Relaxed structures: Ni4AgCu4Sn3

In Ni4AgCu4Sn3, one Sn atom in 9 (next to 2 Ag, 6 Cu and 4 Ni) was replaced by Al, Ga or Bi. All runs used one cell of 36 atoms, in which the atoms and the lattice relaxed.

Ni4AgCu4Sn3 (Cm), relaxed in r2SCAN (our DFT code):
{"group": "Cm", "cell": {"a": 13.795, "b": 3.738, "c": 7.774, "beta": 124.27}, "sites": [["Ag", "2a", 0.4988, 0, 0.7462], ["Cu", "2a", 0, 0.5, 0.2524], ["Cu", "2a", 0.1665, 0, 0.4194], ["Cu", "2a", 0.3339, 0, 0.8381], ["Cu", "2a", 0.3341, 0.5, 0.0813], ["Ni", "2a", 0.17, 0.5, 0.174], ["Ni", "2a", 0.174, 0, 0.9205], ["Ni", "2a", 0.3257, 0.5, 0.581], ["Ni", "2a", 0.4953, 0.5, 0.4825], ["Sn", "2a", 0.0072, 0, 0.0114], ["Sn", "2a", 0.1671, 0.5, 0.6667], ["Sn", "2a", 0.3272, 0, 0.3265]]}

Ni4AgCu4Sn3 (Cm), relaxed in PBEsol (our DFT code):
{"group": "Cm", "cell": {"a": 13.724, "b": 3.717, "c": 7.756, "beta": 124.39}, "sites": [["Ag", "2a", 0.499, 0, 0.7465], ["Cu", "2a", 0.1662, 0, 0.4188], ["Cu", "2a", 0.3339, 0, 0.8377], ["Cu", "2a", 0.3343, 0.5, 0.0817], ["Cu", "2a", 0.4999, 0, 0.2521], ["Ni", "2a", 0.1699, 0.5, 0.1735], ["Ni", "2a", 0.174, 0, 0.9206], ["Ni", "2a", 0.3259, 0.5, 0.5812], ["Ni", "2a", 0.4955, 0.5, 0.4836], ["Sn", "2a", 0.0069, 0, 0.0104], ["Sn", "2a", 0.1669, 0.5, 0.6665], ["Sn", "2a", 0.3275, 0, 0.3273]]}

Ni4AgCu4Sn3 (Cm), relaxed in optPBE-vdW (VASP):
{"group": "Cm", "cell": {"a": 14.039, "b": 3.792, "c": 7.953, "beta": 124.44}, "sites": [["Ag", "2a", 0.4986, 0, 0.7456], ["Cu", "2a", 0, 0.5, 0.2525], ["Cu", "2a", 0.1658, 0, 0.419], ["Cu", "2a", 0.3343, 0, 0.8379], ["Cu", "2a", 0.3348, 0.5, 0.082], ["Ni", "2a", 0.1703, 0.5, 0.1739], ["Ni", "2a", 0.1753, 0, 0.9214], ["Ni", "2a", 0.3245, 0.5, 0.5804], ["Ni", "2a", 0.4947, 0.5, 0.4821], ["Sn", "2a", 0.0081, 0, 0.0107], ["Sn", "2a", 0.1666, 0.5, 0.6672], ["Sn", "2a", 0.3271, 0, 0.3273]]}

Ni4AgCu4Sn3 (Cm), relaxed in HSE06 (our DFT code):
{"group": "Cm", "cell": {"a": 13.833, "b": 3.752, "c": 7.847, "beta": 124.53}, "sites": [["Ag", "2a", 0.4983, 0, 0.7454], ["Cu", "2a", 0.0007, 0.5, 0.2528], ["Cu", "2a", 0.1651, 0, 0.4193], ["Cu", "2a", 0.3348, 0, 0.8376], ["Cu", "2a", 0.3356, 0.5, 0.0823], ["Ni", "2a", 0.1706, 0.5, 0.1729], ["Ni", "2a", 0.1748, 0, 0.9192], ["Ni", "2a", 0.3247, 0.5, 0.5821], ["Ni", "2a", 0.4933, 0.5, 0.4835], ["Sn", "2a", 0.0098, 0, 0.0102], ["Sn", "2a", 0.1662, 0.5, 0.6678], ["Sn", "2a", 0.326, 0, 0.3268]]}

Al substituting for Sn (next to 2 Ag, 6 Cu and 4 Ni) in Ni4AgCu4Sn3 (Cm), 1 in 9, relaxed in r2SCAN (our DFT code):
36
Lattice="3.3058 0 -7.0084 -3.4992 -5.5528 -5.925 -3.4992 5.5528 -5.925" pbc="T T T"
Ni -2.691 0 -16.25
Sn -3.616 -1.851 -14.542
Sn -3.616 1.851 -14.542
Cu -1.885 0 -13.756
Cu -4.494 0 -12.79
Ni -2.789 -1.885 -12.058
Ni -2.789 1.885 -12.058
Al -6.865 0 -11.878
Ag -1.018 -3.851 -11.213
Ag -1.036 0 -11.179
Ag -1.018 3.851 -11.213
Ni -5.267 -1.777 -11.075
Ni -5.267 1.777 -11.075
Ni 0.756 -1.883 -10.322
Sn -3.6 0 -10.26
Ni 0.756 1.883 -10.322
Ni -1.915 -1.889 -9.394
Ni -1.915 1.889 -9.394
Sn -0.138 0 -8.632
Cu -4.37 -1.859 -8.45
Cu -4.37 1.859 -8.45
Cu 1.646 -1.781 -7.828
Cu 1.646 1.781 -7.828
Cu -2.679 -3.75 -7.655
Cu -2.666 0 -7.682
Cu -2.679 3.75 -7.655
Cu -0.979 -1.864 -6.899
Cu -0.979 1.864 -6.899
Ni 0.645 0 -6.157
Sn -3.428 -1.893 -5.895
Sn -3.428 1.893 -5.895
Ni -1.759 0 -5.125
Sn -0.139 -1.857 -4.344
Sn -0.139 1.857 -4.344
Ni 1.539 0 -3.392
Cu -0.88 0 -2.486

Al substituting for Sn (next to 2 Ag, 6 Cu and 4 Ni) in Ni4AgCu4Sn3 (Cm), 1 in 9, relaxed in PBEsol (our DFT code):
36
Lattice="3.2959 0 -6.9896 -3.4692 -5.5278 -5.8999 -3.4692 5.5278 -5.8999" pbc="T T T"
Ni -2.654 0 -16.191
Sn -3.574 -1.841 -14.489
Sn -3.574 1.841 -14.489
Cu -1.855 0 -13.705
Cu -4.452 0 -12.74
Ni -2.752 -1.874 -12.012
Ni -2.752 1.874 -12.012
Al -6.817 0 -11.818
Ag -0.994 -3.822 -11.172
Ag -0.994 3.822 -11.172
Ag -1.011 0 -11.139
Ni -5.22 -1.773 -11.027
Ni -5.22 1.773 -11.027
Ni 0.766 -1.873 -10.288
Ni 0.766 1.873 -10.288
Sn -3.56 0 -10.22
Ni -1.885 -1.879 -9.364
Ni -1.885 1.879 -9.364
Sn -0.125 0 -8.603
Cu -4.329 -1.851 -8.416
Cu -4.329 1.851 -8.416
Cu 1.644 -1.778 -7.803
Cu 1.644 1.778 -7.803
Cu -2.64 0 -7.653
Cu -2.654 -3.732 -7.625
Cu -2.654 3.732 -7.625
Cu -0.964 -1.856 -6.875
Cu -0.964 1.856 -6.875
Ni 0.658 0 -6.136
Sn -3.401 -1.881 -5.87
Sn -3.401 1.881 -5.87
Ni -1.741 0 -5.103
Sn -0.127 -1.848 -4.331
Sn -0.127 1.848 -4.331
Ni 1.541 0 -3.392
Cu -0.872 0 -2.48

Al substituting for Sn (next to 2 Ag, 6 Cu and 4 Ni) in Ni4AgCu4Sn3 (Cm), 1 in 9, relaxed in optPBE-vdW (VASP):
36
Lattice="3.3879 0 -7.1679 -3.5415 -5.632 -6.0388 -3.5415 5.632 -6.0388" pbc="T T T"
Ni -2.64 0 -16.567
Sn -3.625 -1.877 -14.85
Sn -3.625 1.877 -14.85
Cu -1.865 0 -14.033
Cu -4.519 0 -13.047
Ni -2.798 -1.931 -12.315
Ni -2.798 1.931 -12.315
Al -6.915 0 -12.126
Ag -1 -3.968 -11.452
Ag -1 3.968 -11.452
Ag -1.021 0 -11.415
Ni -5.327 -1.781 -11.294
Ni -5.327 1.781 -11.294
Ni 0.813 -1.922 -10.536
Sn -3.61 0 -10.467
Ni 0.813 1.922 -10.536
Ni -1.916 -1.931 -9.605
Ni -1.916 1.931 -9.605
Sn -0.125 0 -8.83
Cu -4.398 -1.89 -8.605
Cu -4.398 1.89 -8.605
Cu 1.705 -1.787 -7.99
Cu 1.705 1.787 -7.99
Cu -2.703 -3.799 -7.806
Cu -2.691 0 -7.826
Cu -2.703 3.799 -7.806
Cu -1 -1.896 -7.053
Cu -1 1.896 -7.053
Ni 0.621 0 -6.306
Sn -3.476 -1.935 -5.974
Sn -3.476 1.935 -5.974
Ni -1.786 0 -5.213
Sn -0.131 -1.885 -4.451
Sn -0.131 1.885 -4.451
Ni 1.556 0 -3.444
Cu -0.891 0 -2.532

Al substituting for Sn (next to 2 Ag, 6 Cu and 4 Ni) in Ni4AgCu4Sn3 (Cm), 1 in 9, relaxed in HSE06 (our DFT code):
36
Lattice="3.3478 0 -7.0839 -3.4961 -5.5482 -5.9664 -3.4961 5.5482 -5.9664" pbc="T T T"
Ni -2.615 0 -16.352
Sn -3.576 -1.845 -14.681
Sn -3.576 1.845 -14.681
Cu -1.825 0 -13.851
Cu -4.441 0 -12.899
Ni -2.755 -1.906 -12.176
Ni -2.755 1.906 -12.176
Al -6.794 0 -11.935
Ag -0.99 -3.897 -11.31
Ag -1.01 0 -11.281
Ag -0.99 3.897 -11.31
Ni -5.246 -1.766 -11.142
Ni -5.246 1.766 -11.142
Ni 0.795 -1.894 -10.407
Ni 0.795 1.894 -10.407
Sn -3.574 0 -10.345
Ni -1.896 -1.901 -9.516
Ni -1.896 1.901 -9.516
Sn -0.127 0 -8.731
Cu -4.337 -1.87 -8.496
Cu -4.337 1.87 -8.496
Cu 1.679 -1.759 -7.892
Cu 1.679 1.759 -7.892
Cu -2.655 -3.748 -7.719
Cu -2.653 0 -7.73
Cu -2.655 3.748 -7.719
Cu -0.992 -1.873 -6.98
Cu -0.992 1.873 -6.98
Ni 0.609 0 -6.229
Sn -3.422 -1.918 -5.886
Sn -3.422 1.918 -5.886
Ni -1.782 0 -5.147
Sn -0.137 -1.848 -4.41
Sn -0.137 1.848 -4.41
Ni 1.538 0 -3.436
Cu -0.884 0 -2.513

Ga substituting for Sn (next to 2 Ag, 6 Cu and 4 Ni) in Ni4AgCu4Sn3 (Cm), 1 in 9, relaxed in r2SCAN (our DFT code):
36
Lattice="3.3159 0 -7.0158 -3.504 -5.5422 -5.9286 -3.504 5.5422 -5.9286" pbc="T T T"
Ni -2.666 0 -16.236
Sn -3.614 -1.847 -14.556
Sn -3.614 1.847 -14.556
Cu -1.876 0 -13.76
Cu -4.465 0 -12.803
Ni -2.785 -1.893 -12.068
Ni -2.785 1.893 -12.068
Ga -6.832 0 -11.931
Ag -1.017 -3.882 -11.229
Ag -1.036 0 -11.186
Ag -1.017 3.882 -11.229
Ni -5.267 -1.772 -11.075
Ni -5.267 1.772 -11.075
Ni 0.759 -1.887 -10.331
Sn -3.591 0 -10.262
Ni 0.759 1.887 -10.331
Ni -1.91 -1.894 -9.41
Ni -1.91 1.894 -9.41
Sn -0.142 0 -8.641
Cu -4.367 -1.857 -8.448
Cu -4.367 1.857 -8.448
Cu 1.648 -1.769 -7.835
Cu 1.648 1.769 -7.835
Cu -2.677 -3.731 -7.67
Cu -2.67 0 -7.681
Cu -2.677 3.731 -7.67
Cu -0.994 -1.866 -6.907
Cu -0.994 1.866 -6.907
Ni 0.592 0 -6.149
Sn -3.44 -1.898 -5.886
Sn -3.44 1.898 -5.886
Ni -1.779 0 -5.122
Sn -0.142 -1.855 -4.35
Sn -0.142 1.855 -4.35
Ni 1.536 0 -3.388
Cu -0.892 0 -2.501

Ga substituting for Sn (next to 2 Ag, 6 Cu and 4 Ni) in Ni4AgCu4Sn3 (Cm), 1 in 9, relaxed in PBEsol (our DFT code):
36
Lattice="3.3065 0 -7.0014 -3.4728 -5.5155 -5.9063 -3.4728 5.5155 -5.9063" pbc="T T T"
Ni -2.625 0 -16.186
Sn -3.569 -1.837 -14.51
Sn -3.569 1.837 -14.51
Cu -1.843 0 -13.716
Cu -4.423 0 -12.758
Ni -2.747 -1.882 -12.028
Ni -2.747 1.882 -12.028
Ga -6.786 0 -11.875
Ag -0.991 -3.853 -11.192
Ag -1.008 0 -11.154
Ag -0.991 3.853 -11.192
Ni -5.219 -1.764 -11.032
Ni -5.219 1.764 -11.032
Ni 0.77 -1.877 -10.303
Ni 0.77 1.877 -10.303
Sn -3.548 0 -10.228
Ni -1.878 -1.885 -9.386
Ni -1.878 1.885 -9.386
Sn -0.13 0 -8.618
Cu -4.324 -1.85 -8.419
Cu -4.324 1.85 -8.419
Cu 1.647 -1.763 -7.811
Cu 1.647 1.763 -7.811
Cu -2.643 0 -7.656
Cu -2.652 -3.714 -7.644
Cu -2.652 3.714 -7.644
Cu -0.978 -1.857 -6.888
Cu -0.978 1.857 -6.888
Ni 0.609 0 -6.135
Sn -3.412 -1.887 -5.863
Sn -3.412 1.887 -5.863
Ni -1.76 0 -5.105
Sn -0.13 -1.845 -4.341
Sn -0.13 1.845 -4.341
Ni 1.539 0 -3.389
Cu -0.883 0 -2.497

Ga substituting for Sn (next to 2 Ag, 6 Cu and 4 Ni) in Ni4AgCu4Sn3 (Cm), 1 in 9, relaxed in optPBE-vdW (VASP):
36
Lattice="3.4135 0 -7.196 -3.5484 -5.6023 -6.0531 -3.5484 5.6023 -6.0531" pbc="T T T"
Ni -2.585 0 -16.569
Sn -3.614 -1.867 -14.898
Sn -3.614 1.867 -14.898
Cu -1.838 0 -14.06
Cu -4.46 0 -13.086
Ni -2.786 -1.944 -12.354
Ni -2.786 1.944 -12.354
Ga -6.867 0 -12.232
Ag -0.991 -4.017 -11.496
Ag -0.991 4.017 -11.496
Ag -1.015 0 -11.447
Ni -5.322 -1.765 -11.308
Ni -5.322 1.765 -11.308
Ni 0.831 -1.926 -10.572
Ni 0.831 1.926 -10.572
Sn -3.593 0 -10.485
Ni -1.9 -1.935 -9.651
Ni -1.9 1.935 -9.651
Sn -0.126 0 -8.861
Cu -4.388 -1.884 -8.613
Cu -4.388 1.884 -8.613
Cu 1.716 -1.763 -8.018
Cu 1.716 1.763 -8.018
Cu -2.696 -3.758 -7.85
Cu -2.696 3.758 -7.85
Cu -2.695 0 -7.832
Cu -1.024 -1.896 -7.078
Cu -1.024 1.896 -7.078
Ni 0.542 0 -6.312
Sn -3.496 -1.948 -5.964
Sn -3.496 1.948 -5.964
Ni -1.824 0 -5.213
Sn -0.132 -1.876 -4.472
Sn -0.132 1.876 -4.472
Ni 1.558 0 -3.441
Cu -0.911 0 -2.565

Ga substituting for Sn (next to 2 Ag, 6 Cu and 4 Ni) in Ni4AgCu4Sn3 (Cm), 1 in 9, relaxed in HSE06 (our DFT code):
36
Lattice="3.3552 0 -7.0871 -3.5059 -5.5399 -5.9701 -3.5059 5.5399 -5.9701" pbc="T T T"
Ni -2.604 0 -16.335
Sn -3.585 -1.842 -14.694
Sn -3.585 1.842 -14.694
Cu -1.824 0 -13.853
Cu -4.419 0 -12.908
Ni -2.757 -1.915 -12.185
Ni -2.757 1.915 -12.185
Ga -6.774 0 -11.99
Ag -0.997 -3.926 -11.322
Ag -1.018 0 -11.285
Ag -0.997 3.926 -11.322
Ni -5.249 -1.767 -11.137
Ni -5.249 1.767 -11.137
Ni 0.79 -1.897 -10.411
Ni 0.79 1.897 -10.411
Sn -3.575 0 -10.344
Ni -1.899 -1.909 -9.529
Ni -1.899 1.909 -9.529
Sn -0.138 0 -8.735
Cu -4.342 -1.869 -8.493
Cu -4.342 1.869 -8.493
Cu 1.677 -1.748 -7.897
Cu 1.677 1.748 -7.897
Cu -2.659 -3.731 -7.734
Cu -2.662 0 -7.728
Cu -2.659 3.731 -7.734
Cu -1.008 -1.875 -6.985
Cu -1.008 1.875 -6.985
Ni 0.558 0 -6.218
Sn -3.439 -1.924 -5.878
Sn -3.439 1.924 -5.878
Ni -1.806 0 -5.143
Sn -0.143 -1.846 -4.413
Sn -0.143 1.846 -4.413
Ni 1.532 0 -3.431
Cu -0.899 0 -2.531

Bi substituting for Sn (next to 2 Ag, 6 Cu and 4 Ni) in Ni4AgCu4Sn3 (Cm), 1 in 9, relaxed in r2SCAN (our DFT code):
36
Lattice="3.3276 0 -7.0706 -3.5076 -5.6303 -5.9705 -3.5076 5.6303 -5.9705" pbc="T T T"
Ni -2.723 0 -16.323
Sn -3.628 -1.873 -14.663
Sn -3.628 1.873 -14.663
Cu -1.923 -3.713 -13.886
Cu -1.865 0 -13.876
Cu -1.923 3.713 -13.886
Cu -4.388 0 -12.941
Ni -2.801 -1.871 -12.165
Ni -2.801 1.871 -12.165
Bi -6.912 0 -11.934
Ag -1.032 0 -11.26
Ag -1.052 -3.701 -11.232
Ag -1.052 3.701 -11.232
Ni -5.211 -1.925 -11.111
Ni -5.211 1.925 -11.111
Ni 0.781 -1.869 -10.396
Ni 0.781 1.869 -10.396
Sn -3.639 0 -10.347
Ni -1.942 -1.846 -9.431
Ni -1.942 1.846 -9.431
Sn -0.114 0 -8.686
Cu -4.399 -1.878 -8.527
Cu -4.399 1.878 -8.527
Cu -2.656 -3.713 -7.795
Cu -2.671 0 -7.751
Cu -2.656 3.713 -7.795
Cu -0.945 -1.876 -6.95
Cu -0.945 1.876 -6.95
Ni 0.675 0 -6.166
Sn -3.418 -1.876 -5.966
Sn -3.418 1.876 -5.966
Ni -1.751 0 -5.192
Sn -0.124 -1.863 -4.371
Sn -0.124 1.863 -4.371
Ni 1.581 0 -3.475
Cu -0.912 0 -2.607

Bi substituting for Sn (next to 2 Ag, 6 Cu and 4 Ni) in Ni4AgCu4Sn3 (Cm), 1 in 9, relaxed in PBEsol (our DFT code):
36
Lattice="3.3181 0 -7.0506 -3.4762 -5.6009 -5.9435 -3.4762 5.6009 -5.9435" pbc="T T T"
Ni -2.688 0 -16.264
Cu -1.886 -3.695 -13.831
Cu -1.834 0 -13.823
Cu -1.886 3.695 -13.831
Cu -4.345 0 -12.889
Ni -2.761 -1.861 -12.112
Ni -2.761 1.861 -12.112
Bi -6.856 0 -11.878
Ag -1.023 -3.685 -11.19
Ag -1.006 0 -11.218
Ag -1.023 3.685 -11.19
Ni -5.166 -1.914 -11.064
Ni -5.166 1.914 -11.064
Ni 0.792 -1.858 -10.361
Ni 0.792 1.858 -10.361
Sn -3.599 0 -10.305
Ni -1.908 -1.836 -9.402
Ni -1.908 1.836 -9.402
Sn -0.108 -3.736 -8.661
Sn -0.099 0 -8.654
Sn -0.108 3.736 -8.661
Cu -4.358 -1.867 -8.493
Cu -4.358 1.867 -8.493
Cu -2.629 -3.694 -7.761
Cu -2.629 3.694 -7.761
Cu -2.645 0 -7.719
Cu -0.93 -1.865 -6.923
Cu -0.93 1.865 -6.923
Ni 0.689 0 -6.142
Sn -3.393 -1.867 -5.936
Sn -3.393 1.867 -5.936
Ni -1.733 0 -5.168
Sn -0.111 -1.855 -4.356
Sn -0.111 1.855 -4.356
Ni 1.582 0 -3.468
Cu -0.897 0 -2.597

Bi substituting for Sn (next to 2 Ag, 6 Cu and 4 Ni) in Ni4AgCu4Sn3 (Cm), 1 in 9, relaxed in optPBE-vdW (VASP):
36
Lattice="3.4152 0 -7.2361 -3.5551 -5.7051 -6.0892 -3.5551 5.7051 -6.0892" pbc="T T T"
Ni -2.709 0 -16.659
Cu -1.915 -3.76 -14.176
Cu -1.851 0 -14.166
Cu -1.915 3.76 -14.176
Cu -4.427 0 -13.221
Ni -2.828 -1.897 -12.428
Ni -2.828 1.897 -12.428
Bi -6.994 0 -12.162
Ag -1.042 -3.754 -11.474
Ag -1.02 0 -11.504
Ag -1.042 3.754 -11.474
Ni -5.268 -1.961 -11.32
Ni -5.268 1.961 -11.32
Ni 0.841 -1.894 -10.618
Sn -3.677 0 -10.573
Ni 0.841 1.894 -10.618
Ni -1.952 -1.867 -9.639
Ni -1.952 1.867 -9.639
Sn -0.094 -3.806 -8.894
Sn -0.085 0 -8.883
Sn -0.094 3.806 -8.894
Cu -4.446 -1.902 -8.697
Cu -4.446 1.902 -8.697
Cu -2.675 -3.758 -7.963
Cu -2.675 3.758 -7.963
Cu -2.697 0 -7.914
Cu -0.947 -1.9 -7.104
Cu -0.947 1.9 -7.104
Ni 0.687 0 -6.307
Sn -3.46 -1.907 -6.072
Sn -3.46 1.907 -6.072
Ni -1.775 0 -5.292
Sn -0.108 -1.882 -4.471
Sn -0.108 1.882 -4.471
Ni 1.617 0 -3.554
Cu -0.915 0 -2.661

Bi substituting for Sn (next to 2 Ag, 6 Cu and 4 Ni) in Ni4AgCu4Sn3 (Cm), 1 in 9, relaxed in HSE06 (our DFT code):
36
Lattice="3.3591 0 -7.1473 -3.4821 -5.6476 -6.0077 -3.4821 5.6476 -6.0077" pbc="T T T"
Ni -2.659 0 -16.451
Cu -1.854 -3.724 -13.985
Cu -1.804 0 -13.984
Cu -1.854 3.724 -13.985
Cu -4.353 0 -13.051
Ni -2.749 -1.868 -12.286
Ni -2.749 1.868 -12.286
Bi -6.855 0 -11.965
Ag -0.988 0 -11.353
Ag -1.01 -3.705 -11.332
Ag -1.01 3.705 -11.332
Ni -5.167 -1.928 -11.174
Ni -5.167 1.928 -11.174
Ni 0.827 -1.871 -10.47
Ni 0.827 1.871 -10.47
Sn -3.597 0 -10.436
Ni -1.916 -1.857 -9.532
Ni -1.916 1.857 -9.532
Sn -0.088 -3.77 -8.79
Sn -0.081 0 -8.78
Sn -0.088 3.77 -8.79
Cu -4.353 -1.883 -8.573
Cu -4.353 1.883 -8.573
Cu -2.619 -3.732 -7.837
Cu -2.63 0 -7.805
Cu -2.619 3.732 -7.837
Cu -0.916 -1.883 -7.019
Cu -0.916 1.883 -7.019
Ni 0.712 0 -6.246
Sn -3.374 -1.873 -5.966
Sn -3.374 1.873 -5.966
Ni -1.716 0 -5.215
Sn -0.111 -1.872 -4.419
Sn -0.111 1.872 -4.419
Ni 1.584 0 -3.547
Cu -0.884 0 -2.608
